Relaxed structures: Ni2AuGa

In Ni2AuGa, every Ga atom was replaced by Al or Si. Each began in the structure of Ni2AuGa, and the atoms and the lattice relaxed within its symmetry.

Ni2AuGa (P4/mmm), relaxed in LDA (VASP):
{"group": "P4/mmm", "cell": {"a": 3.761, "c": 3.517}, "sites": [["Au", "1a", 0, 0, 0], ["Ga", "1c", 0.5, 0.5, 0], ["Ni", "2e", 0, 0.5, 0.5]]}

Ni2AuGa (P4/mmm), relaxed in SCAN (VASP):
{"group": "P4/mmm", "cell": {"a": 3.77, "c": 3.554}, "sites": [["Au", "1a", 0, 0, 0], ["Ga", "1c", 0.5, 0.5, 0], ["Ni", "2e", 0, 0.5, 0.5]]}

Ni2AuGa (P4/mmm), relaxed in OFR2 (VASP):
{"group": "P4/mmm", "cell": {"a": 3.785, "c": 3.56}, "sites": [["Au", "1a", 0, 0, 0], ["Ga", "1c", 0.5, 0.5, 0], ["Ni", "2e", 0, 0.5, 0.5]]}

Ni2AuGa (P4/mmm), relaxed in HISS (our DFT code):
{"group": "P4/mmm", "cell": {"a": 3.805, "c": 3.534}, "sites": [["Au", "1a", 0, 0, 0], ["Ga", "1c", 0.5, 0.5, 0], ["Ni", "2e", 0, 0.5, 0.5]]}

Ni2AuAl (P4/mmm), relaxed in PBEsol (our DFT code):
{"group": "P4/mmm", "cell": {"a": 3.75, "c": 3.589}, "sites": [["Al", "1c", 0.5, 0.5, 0], ["Au", "1a", 0, 0, 0], ["Ni", "2e", 0, 0.5, 0.5]]}

Ni2AuAl (P4/mmm), relaxed in LDA (VASP):
{"group": "P4/mmm", "cell": {"a": 3.724, "c": 3.552}, "sites": [["Al", "1c", 0.5, 0.5, 0], ["Au", "1a", 0, 0, 0], ["Ni", "2e", 0, 0.5, 0.5]]}

Ni2AuAl (P4/mmm), relaxed in SCAN (VASP):
{"group": "P4/mmm", "cell": {"a": 3.721, "c": 3.584}, "sites": [["Al", "1c", 0.5, 0.5, 0], ["Au", "1a", 0, 0, 0], ["Ni", "2e", 0, 0.5, 0.5]]}

Ni2AuAl (P4/mmm), relaxed in OFR2 (VASP):
{"group": "P4/mmm", "cell": {"a": 3.747, "c": 3.593}, "sites": [["Al", "1c", 0.5, 0.5, 0], ["Au", "1a", 0, 0, 0], ["Ni", "2e", 0, 0.5, 0.5]]}

Ni2AuAl (P4/mmm), relaxed in HSE06 (our DFT code):
{"group": "P4/mmm", "cell": {"a": 3.77, "c": 3.583}, "sites": [["Al", "1c", 0.5, 0.5, 0], ["Au", "1a", 0, 0, 0], ["Ni", "2e", 0, 0.5, 0.5]]}

Ni2AuAl (P4/mmm), relaxed in HISS (our DFT code):
{"group": "P4/mmm", "cell": {"a": 3.761, "c": 3.562}, "sites": [["Al", "1c", 0.5, 0.5, 0], ["Au", "1a", 0, 0, 0], ["Ni", "2e", 0, 0.5, 0.5]]}

Ni2AuAl (P4/mmm), relaxed in WC (SIESTA):
{"group": "P4/mmm", "cell": {"a": 3.773, "c": 3.588}, "sites": [["Al", "1c", 0.5, 0.5, 0], ["Au", "1a", 0, 0, 0], ["Ni", "2e", 0, 0.5, 0.5]]}

Ni2AuSi (P4/mmm), unstable to distortion according to a learned potential, relaxed in PBEsol (our DFT code):
{"group": "P4/mmm", "cell": {"a": 3.746, "c": 3.51}, "sites": [["Au", "1a", 0, 0, 0], ["Ni", "2e", 0, 0.5, 0.5], ["Si", "1c", 0.5, 0.5, 0]]}

Ni2AuSi (P4/mmm), unstable to distortion according to a learned potential, relaxed in LDA (VASP):
{"group": "P4/mmm", "cell": {"a": 3.73, "c": 3.467}, "sites": [["Au", "1a", 0, 0, 0], ["Ni", "2e", 0, 0.5, 0.5], ["Si", "1c", 0.5, 0.5, 0]]}

Ni2AuSi (P4/mmm), unstable to distortion according to a learned potential, relaxed in SCAN (VASP):
{"group": "P4/mmm", "cell": {"a": 3.715, "c": 3.509}, "sites": [["Au", "1a", 0, 0, 0], ["Ni", "2e", 0, 0.5, 0.5], ["Si", "1c", 0.5, 0.5, 0]]}

Ni2AuSi (P4/mmm), unstable to distortion according to a learned potential, relaxed in OFR2 (VASP):
{"group": "P4/mmm", "cell": {"a": 3.75, "c": 3.508}, "sites": [["Au", "1a", 0, 0, 0], ["Ni", "2e", 0, 0.5, 0.5], ["Si", "1c", 0.5, 0.5, 0]]}

Ni2AuSi (P4/mmm), unstable to distortion according to a learned potential, relaxed in HSE06 (our DFT code):
{"group": "P4/mmm", "cell": {"a": 3.819, "c": 3.401}, "sites": [["Au", "1a", 0, 0, 0], ["Ni", "2e", 0, 0.5, 0.5], ["Si", "1c", 0.5, 0.5, 0]]}

Ni2AuSi (P4/mmm), unstable to distortion according to a learned potential, relaxed in HISS (our DFT code):
{"group": "P4/mmm", "cell": {"a": 3.807, "c": 3.376}, "sites": [["Au", "1a", 0, 0, 0], ["Ni", "2e", 0, 0.5, 0.5], ["Si", "1c", 0.5, 0.5, 0]]}

Ni2AuSi (P4/mmm), unstable to distortion according to a learned potential, relaxed in WC (SIESTA):
{"group": "P4/mmm", "cell": {"a": 3.785, "c": 3.475}, "sites": [["Au", "1a", 0, 0, 0], ["Ni", "2e", 0, 0.5, 0.5], ["Si", "1c", 0.5, 0.5, 0]]}

Ni2AuSi (P4/mmm), held on the lattice of Ni2AuGa, spin-polarized, relaxed in r2SCAN (our DFT code):
{"group": "P4/mmm", "cell": {"a": 3.804, "c": 3.571}, "sites": [["Au", "1a", 0, 0, 0], ["Ni", "2e", 0, 0.5, 0.5], ["Si", "1c", 0.5, 0.5, 0]]}

Ni2AuSi (P4/mmm), held on the lattice of Ni2AuGa, spin-polarized, relaxed in PBEsol (our DFT code):
{"group": "P4/mmm", "cell": {"a": 3.79, "c": 3.555}, "sites": [["Au", "1a", 0, 0, 0], ["Ni", "2e", 0, 0.5, 0.5], ["Si", "1c", 0.5, 0.5, 0]]}

Ni2AuSi (P4/mmm), held on the lattice of Ni2AuGa, spin-polarized, relaxed in LDA (VASP):
{"group": "P4/mmm", "cell": {"a": 3.761, "c": 3.517}, "sites": [["Au", "1a", 0, 0, 0], ["Ni", "2e", 0, 0.5, 0.5], ["Si", "1c", 0.5, 0.5, 0]]}

Ni2AuSi (P4/mmm), held on the lattice of Ni2AuGa, spin-polarized, relaxed in SCAN (VASP):
{"group": "P4/mmm", "cell": {"a": 3.77, "c": 3.554}, "sites": [["Au", "1a", 0, 0, 0], ["Ni", "2e", 0, 0.5, 0.5], ["Si", "1c", 0.5, 0.5, 0]]}

Ni2AuSi (P4/mmm), held on the lattice of Ni2AuGa, spin-polarized, relaxed in OFR2 (VASP):
{"group": "P4/mmm", "cell": {"a": 3.785, "c": 3.56}, "sites": [["Au", "1a", 0, 0, 0], ["Ni", "2e", 0, 0.5, 0.5], ["Si", "1c", 0.5, 0.5, 0]]}

Ni2AuSi (P4/mmm), held on the lattice of Ni2AuGa, spin-polarized, relaxed in HSE06 (our DFT code):
{"group": "P4/mmm", "cell": {"a": 3.819, "c": 3.555}, "sites": [["Au", "1a", 0, 0, 0], ["Ni", "2e", 0, 0.5, 0.5], ["Si", "1c", 0.5, 0.5, 0]]}

Ni2AuSi (P4/mmm), held on the lattice of Ni2AuGa, spin-polarized, relaxed in HISS (our DFT code):
{"group": "P4/mmm", "cell": {"a": 3.805, "c": 3.534}, "sites": [["Au", "1a", 0, 0, 0], ["Ni", "2e", 0, 0.5, 0.5], ["Si", "1c", 0.5, 0.5, 0]]}

Ni2AuSi (P4/mmm), held on the lattice of Ni2AuGa, spin-polarized, relaxed in WC (SIESTA):
{"group": "P4/mmm", "cell": {"a": 3.826, "c": 3.539}, "sites": [["Au", "1a", 0, 0, 0], ["Ni", "2e", 0, 0.5, 0.5], ["Si", "1c", 0.5, 0.5, 0]]}
